Relaxed structures: Ra2SrS3

In Ra2SrS3, a fraction x of the S atoms was replaced by Se. Every composition used one cell of 12 atoms with 6 of these sites, and the atoms and the lattice relaxed.

Ra2SrS3 (Immm), relaxed in PBEsol:
{"group": "Immm", "cell": {"a": 4.461, "b": 6.378, "c": 13.508}, "sites": [["Ra", "4i", 0, 0, 0.3323], ["S", "2d", 0, 0.5, 0], ["S", "4j", 0, 0.5, 0.3469], ["Sr", "2a", 0, 0, 0]]}

Ra2SrSeS2 (C2/c), relaxed in r2SCAN:
{"group": "C2/c", "cell": {"a": 8.0, "b": 13.858, "c": 7.997, "beta": 110.26}, "sites": [["Ra", "8f", 0.2426, 0.0854, 0.0021], ["S", "4e", 0, 0.0971, 0.25], ["S", "4e", 0, 0.2512, 0.75], ["Se", "4e", 0, 0.4048, 0.25], ["Sr", "4d", 0.25, 0.25, 0.5]]}

Ra4Sr2Se3S3 (C2), relaxed in r2SCAN:
{"group": "C2", "cell": {"a": 8.032, "b": 13.936, "c": 8.028, "beta": 109.98}, "sites": [["Ra", "4c", 0.2383, 0.0824, 0.749], ["Ra", "4c", 0.247, 0.9173, 0.2553], ["S", "2a", 0, 0.0967, 0], ["S", "2b", 0, 0.251, 0.5], ["S", "2b", 0, 0.9026, 0.5], ["Se", "2a", 0, 0.405, 0], ["Se", "2a", 0, 0.7486, 0], ["Se", "2b", 0, 0.5965, 0.5], ["Sr", "4c", 0.2466, 0.2501, 0.2527]]}

Ra4Sr2Se5S (C2/m), relaxed in r2SCAN:
{"group": "C2/m", "cell": {"a": 8.141, "b": 14.086, "c": 8.14, "beta": 110.25}, "sites": [["Ra", "8j", 0.2457, 0.1649, 0.7467], ["S", "2c", 0, 0, 0.5], ["Se", "2b", 0, 0.5, 0], ["Se", "4g", 0, 0.1549, 0], ["Se", "4h", 0, 0.3464, 0.5], ["Sr", "4i", 0.2465, 0, 0.2524]]}

Ra2SrSe3 (Immm), relaxed in PBEsol:
{"group": "Immm", "cell": {"a": 4.623, "b": 6.603, "c": 13.966}, "sites": [["Ra", "4i", 0, 0, 0.3321], ["Se", "2d", 0, 0.5, 0], ["Se", "4j", 0, 0.5, 0.346], ["Sr", "2a", 0, 0, 0]]}

Ra2SrSe3 (Immm), relaxed in r2SCAN:
{"group": "Immm", "cell": {"a": 4.689, "b": 6.696, "c": 14.162}, "sites": [["Ra", "4i", 0, 0, 0.3323], ["Se", "2d", 0, 0.5, 0], ["Se", "4j", 0, 0.5, 0.3461], ["Sr", "2a", 0, 0, 0]]}
